Relaxed structures: MgB2C2

One point defect at a time was put into MgB2C2: C-on-B antisite; C vacancy; Mg vacancy. The perfect cell has 60 atoms. Its lattice was held, and the atoms relaxed.

A neutral C-on-B antisite in MgB2C2 (Pnnm), 60-atom cell, spin-polarized, relaxed in r2SCAN:
60
Lattice="-4.617 7.2013 0 -4.617 -7.2013 0 4.617 0 8.2958" pbc="T T T"
C -7.905 -1.984 0
C -3.284 -2.023 0
B -6.37 -1.664 0
B -1.756 -1.65 0
Mg -9.205 0.001 0
Mg -4.572 -0.039 0
C -7.493 1.738 0
B -2.866 1.654 0
C -6.005 1.88 0
C -1.34 2.002 0
C -3.619 -5.516 1.325
Mg -2.286 -3.577 1.379
B -4.067 -1.962 1.386
C -5.593 -1.611 1.382
C -0.98 -1.584 1.384
C -3.651 1.598 1.382
B -5.196 1.891 1.376
B -0.545 1.964 1.365
Mg -2.325 3.6 1.383
B -4.066 5.272 1.384
B -2.856 -5.523 2.735
C -3.286 -2.015 2.768
B -6.373 -1.664 2.764
B -1.759 -1.657 2.768
Mg -4.613 -0.012 2.766
Mg -0.018 0.002 2.772
B -2.859 1.656 2.77
C -5.946 2 2.763
C -1.321 1.991 2.759
C -3.287 5.193 2.765
Mg -2.303 -3.603 4.146
B -4.066 -1.947 4.149
B 0.551 -1.947 4.146
C -5.595 -1.591 4.146
C 0.98 1.596 4.128
B -5.166 1.94 4.148
B -0.549 1.94 4.148
C -0.978 -1.591 4.15
C -3.637 1.596 4.168
Mg -2.303 3.599 4.15
C -1.321 -5.211 5.537
C -3.287 -2.008 5.531
C 1.331 -2.015 5.528
B -1.756 -1.664 5.532
Mg -4.635 0.002 5.523
Mg 0.004 -0.012 5.53
B 1.758 1.656 5.526
C -1.329 2 5.533
B -1.759 5.545 5.527
B -2.856 1.678 5.561
B -0.545 -5.237 6.931
Mg -2.325 -3.601 6.913
B 0.55 -1.962 6.91
B -4.066 -1.929 6.912
C -0.976 -1.611 6.914
C 0.966 1.598 6.914
B -0.579 1.891 6.92
Mg -2.286 3.624 6.917
C -0.98 5.617 6.912
C -3.619 1.685 6.971

A neutral C-on-B antisite in MgB2C2 (Pnnm), 60-atom cell, spin-polarized, relaxed in PBEsol:
60
Lattice="-4.6169 7.1698 0 -4.6169 -7.1698 0 4.6169 0 8.2979" pbc="T T T"
C -7.918 -1.972 0
C -3.296 -2.016 0
B -6.38 -1.657 0
B -1.768 -1.64 0
Mg -9.224 -0.002 0
Mg -4.568 -0.043 0
B -2.857 1.645 0
C -7.482 1.726 0
C -6 1.866 0
C -1.329 1.984 0
C -3.603 -5.489 1.319
Mg -2.276 -3.555 1.384
B -4.077 -1.96 1.387
C -5.605 -1.609 1.382
C -0.993 -1.577 1.385
C -3.641 1.595 1.383
B -5.187 1.883 1.375
B -0.533 1.955 1.364
Mg -2.324 3.585 1.384
B -4.077 5.248 1.384
B -2.845 -5.5 2.733
C -3.298 -2.004 2.769
B -6.383 -1.653 2.764
B -1.77 -1.644 2.77
Mg -4.612 -0.012 2.767
Mg -0.013 0.002 2.773
B -2.848 1.648 2.771
C -5.934 1.989 2.764
C -1.308 1.978 2.758
C -3.299 5.174 2.766
Mg -2.303 -3.586 4.148
B 0.54 -1.939 4.147
C -5.607 -1.583 4.146
C 0.993 1.592 4.127
B -5.156 1.933 4.149
B -0.539 1.933 4.149
B -4.076 -1.939 4.151
C -0.991 -1.583 4.152
C -3.624 1.592 4.171
Mg -2.303 3.584 4.15
C -1.308 -5.191 5.54
C -3.299 -1.996 5.532
C 1.319 -2.004 5.529
B -1.767 -1.653 5.534
Mg -4.63 0.002 5.525
Mg 0.005 -0.012 5.531
B 1.769 1.648 5.527
C -1.317 1.989 5.534
B -1.77 5.526 5.527
B -2.845 1.67 5.565
B -0.533 -5.215 6.934
Mg -2.324 -3.585 6.914
B 0.54 -1.96 6.911
B -4.077 -1.922 6.914
C -0.988 -1.609 6.916
C 0.976 1.595 6.915
B -0.57 1.883 6.923
Mg -2.276 3.615 6.914
C -0.993 5.593 6.913
C -3.603 1.681 6.979

A neutral C vacancy in MgB2C2 (Pnnm), 60-atom cell, relaxed in r2SCAN:
59
Lattice="-4.617 7.2013 0 -4.617 -7.2013 0 4.617 0 8.2958" pbc="T T T"
C -7.941 -1.961 0
B -6.398 -1.68 0
B -1.903 -1.619 0
Mg -4.46 -0.043 0
Mg -0.1 0.009 0
B -7.466 1.614 0
B -2.832 1.67 0
C -5.933 1.959 0
C -1.309 2.041 0
C -5.58 -1.669 1.346
C -3.628 -5.638 1.382
Mg -2.266 -3.614 1.365
C -1.06 -1.617 1.38
C -3.615 1.611 1.385
B -5.152 1.924 1.374
B -0.53 1.965 1.384
Mg -2.334 3.594 1.38
B -4.119 5.264 1.366
B -4.091 -1.935 1.485
B -2.847 -5.555 2.762
C -3.269 -1.975 2.77
B -6.378 -1.673 2.753
B -1.756 -1.644 2.786
Mg -4.606 0.028 2.762
Mg -0.009 0.017 2.766
B -2.84 1.669 2.766
C -5.933 2.005 2.761
C -1.31 2.038 2.768
C -3.306 5.222 2.751
Mg -2.294 -3.607 4.146
B 0.542 -1.939 4.141
C -5.595 -1.608 4.129
C -3.622 1.593 4.148
C 0.995 1.593 4.148
B -5.152 1.955 4.145
B -4.075 -1.939 4.155
C -0.978 -1.608 4.167
B -0.535 1.955 4.15
Mg -2.294 3.594 4.15
C -1.31 -5.164 5.527
C -3.306 -1.979 5.545
C 1.348 -1.975 5.526
B -1.761 -1.673 5.543
Mg -4.626 0.017 5.53
Mg 0.011 0.028 5.534
B -2.847 1.646 5.534
B 1.777 1.669 5.53
C -1.316 2.005 5.535
B -1.756 5.557 5.51
B 0.526 -1.935 6.81
B -0.53 -5.236 6.911
Mg -2.334 -3.607 6.916
B -4.119 -1.937 6.93
C -0.963 -1.669 6.95
C -3.628 1.563 6.914
C 1.002 1.611 6.911
B -0.535 1.924 6.922
Mg -2.266 3.587 6.93
C -1.06 5.584 6.916

A neutral C vacancy in MgB2C2 (Pnnm), 60-atom cell, relaxed in PBEsol:
59
Lattice="-4.6169 7.1698 0 -4.6169 -7.1698 0 4.6169 0 8.2979" pbc="T T T"
C -5.911 -5.138 0
C -7.957 -1.949 0
B -6.413 -1.669 0
B -1.922 -1.605 0
Mg -4.465 -0.043 0
Mg -0.095 0.011 0
B -7.452 1.602 0
B -2.818 1.655 0
C -5.918 1.949 0
C -5.592 -1.662 1.345
C -3.613 -5.612 1.382
Mg -2.272 -3.602 1.367
C -1.079 -1.608 1.376
C -3.6 1.6 1.386
B -5.138 1.918 1.375
B -0.517 1.962 1.385
Mg -2.338 3.578 1.38
B -4.136 5.241 1.366
B -4.099 -1.934 1.474
B -2.833 -5.534 2.763
C -3.284 -1.969 2.768
B -6.39 -1.662 2.75
B -1.77 -1.632 2.788
Mg -4.605 0.025 2.764
Mg -0.011 0.018 2.767
B -2.825 1.656 2.767
C -5.917 1.996 2.762
C -1.295 2.03 2.769
C -3.321 5.202 2.75
Mg -2.294 -3.591 4.148
B 0.53 -1.934 4.143
C -5.609 -1.6 4.129
C -3.607 1.587 4.149
C 1.01 1.587 4.149
B -5.138 1.951 4.147
B -4.087 -1.934 4.155
C -0.992 -1.6 4.169
B -0.521 1.951 4.151
Mg -2.294 3.579 4.15
C -1.295 -5.14 5.529
C -3.321 -1.968 5.548
C 1.333 -1.969 5.529
B -1.773 -1.662 5.548
Mg -4.628 0.018 5.531
Mg 0.011 0.025 5.534
B -2.833 1.635 5.535
B 1.791 1.656 5.531
C -1.3 1.996 5.536
B -1.77 5.538 5.51
B 0.518 -1.934 6.824
B -0.517 -5.208 6.913
Mg -2.338 -3.592 6.918
C -3.613 1.558 6.916
C 1.017 1.6 6.912
B -0.521 1.918 6.923
Mg -2.272 3.568 6.931
B 0.481 5.241 6.932
C -1.079 5.562 6.922
C -0.975 -1.662 6.953

A neutral Mg vacancy in MgB2C2 (Pnnm), 60-atom cell, relaxed in r2SCAN:
{"group": "C2/m", "cell": {"a": 9.234, "b": 16.592, "c": 8.554, "beta": 122.67}, "sites": [["B", "4i", 0.1937, 0, 0.7718], ["B", "4i", 0.1997, 0.5, 0.7722], ["B", "8j", 0.0748, 0.2492, 0.2693], ["B", "8j", 0.0749, 0.4166, 0.2691], ["B", "8j", 0.0785, 0.0817, 0.2761], ["B", "8j", 0.1947, 0.3341, 0.7675], ["B", "8j", 0.1958, 0.1669, 0.7722], ["C", "4i", 0, 0, 0.2872], ["C", "4i", 0.0059, 0.5, 0.7257], ["C", "8j", 0.0036, 0.1661, 0.7216], ["C", "8j", 0.0038, 0.333, 0.7234], ["C", "8j", 0.2175, 0.4165, 0.2197], ["C", "8j", 0.2184, 0.2494, 0.2224], ["C", "8j", 0.2245, 0.0832, 0.2343], ["Mg", "2b", 0, 0.5, 0], ["Mg", "4g", 0, 0.152, 0], ["Mg", "4g", 0, 0.3299, 0], ["Mg", "4h", 0, 0.0832, 0.5], ["Mg", "4h", 0, 0.2499, 0.5], ["Mg", "4h", 0, 0.4169, 0.5]]}

A neutral Mg vacancy in MgB2C2 (Pnnm), 60-atom cell, relaxed in PBEsol:
{"group": "C2/m", "cell": {"a": 9.234, "b": 16.596, "c": 8.528, "beta": 122.78}, "sites": [["B", "4i", 0.1927, 0, 0.7723], ["B", "4i", 0.1986, 0.5, 0.7725], ["B", "8j", 0.0762, 0.2493, 0.2697], ["B", "8j", 0.0764, 0.4166, 0.2696], ["B", "8j", 0.08, 0.0818, 0.2767], ["B", "8j", 0.1937, 0.334, 0.7679], ["B", "8j", 0.1947, 0.1669, 0.7725], ["C", "4i", 0.0011, 0, 0.2866], ["C", "4i", 0.0048, 0.5, 0.726], ["C", "8j", 0.0024, 0.1661, 0.7218], ["C", "8j", 0.0027, 0.333, 0.7237], ["C", "8j", 0.219, 0.4165, 0.22], ["C", "8j", 0.2199, 0.2495, 0.2226], ["C", "8j", 0.2257, 0.0832, 0.2343], ["Mg", "2b", 0, 0.5, 0], ["Mg", "4g", 0, 0.1522, 0], ["Mg", "4g", 0, 0.3299, 0], ["Mg", "4h", 0, 0.0832, 0.5], ["Mg", "4h", 0, 0.25, 0.5], ["Mg", "4h", 0, 0.417, 0.5]]}
